Crystal record: Ba2TiCrO6 (P3m1)

The starting structure is that of Ba2TiFeO6 (P3m1), with Fe replaced by Cr.

VASP relaxed the atoms and the lattice in PBE+U, with PBE PAW potentials (O, Ti_pv, Cr_pv, Ba_sv_GW), a 520 eV cutoff, Gaussian smearing of 0.05 eV, U = 3.7 eV on Cr d and 5×5×2 k-points along the computed cell's own vectors. r2SCAN was run once at that geometry, with no U, from the same starting spins. Its potential for Cr has the 3p shell in the core. The spins are collinear and spin–orbit coupling is left out, so no moment has an orbital part. An atom's moment is the part within a sphere round it, so the atoms' moments needn't add up to the cell's. In a test, such moments on V to Ni lay typically 0.2 to 0.4 μB from measured ordered moments. In a test, a search of spin orders like the one below ended with antiparallel spins for three in four known antiferromagnets, and with parallel ones for seven in eight ferromagnets.

Computing times, on virtual CPUs of a shared Intel Xeon server
Method | k-points | Work | Runs | Total CPU time
PBE+U (VASP) | 5×5×2 | 1 cell of 30 atoms, relaxed | 7 | 14 h
r2SCAN (VASP) | 5×5×2 | 1 cell of 30 atoms, fixed geometry | 1 | 8.7 h
A total includes any relaxation, mostly from another method's geometry, and further runs for band edges, spin states, other properties or references, whose cells and meshes can differ.

In a metal, r2SCAN tends to overstate moments. The PBE+U formation energy is against the pure elements, each relaxed by the same method but with no U on Cr. It includes the fitted corrections of Wang et al. (2021) that the Materials Project uses: −0.687 eV for each O and −1.999 eV for each Cr. In a test on known compounds, such values lay typically 0.05 eV per atom from measured enthalpies, and over 0.18 in one case of ten. It doesn't show whether the crystal is stable against other compounds.

The crystal is trigonal (P3m1). Its 30-atom cell in fractional coordinates:
a, b, c = 5.728, 5.728, 14.06 Å; α, β, γ = 90°, 90°, 120°
O 0.5027 0.0054 0.5836
O 0.5027 0.4973 0.5836
O 0.9946 0.4973 0.5836
O 0.168 0.336 0.4225
O 0.168 0.832 0.4225
O 0.664 0.832 0.4225
O 0.1668 0.3336 0.0834
O 0.1668 0.8332 0.0834
O 0.6664 0.8332 0.0834
O 0.4977 0.9953 0.9209
O 0.4977 0.5023 0.9209
O 0.0047 0.5023 0.9209
O 0.8146 0.6292 0.7494
O 0.8146 0.1854 0.7494
O 0.3708 0.1854 0.7494
O 0.8514 0.7027 0.2551
O 0.8514 0.1486 0.2551
O 0.2973 0.1486 0.2551
Ti 0 0 0.1496
Ti 0.3333 0.6667 0.494
Ti 0.3333 0.6667 0.9923
Cr 0 0 0.3406
Cr 0.6667 0.3333 0.6537
Cr 0.6667 0.3333 0.8415
Ba 0 0 0.5919
Ba 0.6667 0.3333 0.4054
Ba 0.6667 0.3333 0.0918
Ba 0 0 0.9016
Ba 0.3333 0.6667 0.7461
Ba 0.3333 0.6667 0.2481

Spin moments in μB, in the same order of atoms:
PBE+U: −0.06 −0.06 −0.06 −0.02 −0.02 −0.02 0.00 0.00 0.00 −0.03 −0.03 −0.03 −0.11 −0.11 −0.11 −0.04 −0.04 −0.04 0.03 0.03 0.04 2.07 1.92 2.61 0.00 0.00 0.00 0.00 −0.01 0.00
r2SCAN: −0.04 −0.04 −0.04 −0.02 −0.02 −0.02 0.00 0.00 0.00 −0.01 −0.01 −0.01 −0.07 −0.07 −0.07 −0.02 −0.02 −0.02 0.03 0.06 0.05 2.02 1.76 2.42 0.00 0.00 0.00 0.00 0.00 0.00

Property | Method and value
Net spin moment of the 30-atom cell | PBE+U gives 6.00 μB, r2SCAN gives 6.00 μB
Formation energy | PBE+U gives −3.054 eV/atom
Volume | PBE+U gives 13.32 Å³ per atom

In PBE+U the state given has parallel spins, and no gap or one of under 0.1 eV. Its spins started with sizes of 0.6 μB on Ti and 4 μB on Cr. The crystal was first relaxed from a start with parallel spins, and two other patterns of signs were then tried at that geometry. The first state is the one given. The nearest other had antiparallel spins that don't cancel, with a net moment of 1.98 μB for this cell, and lay 187 meV per atom of Cr above it. An order that wasn't tried may lie lower. The relaxation kept the symmetry of the atoms and their starting spins. Any distortions of under 0.02 Å were then averaged out.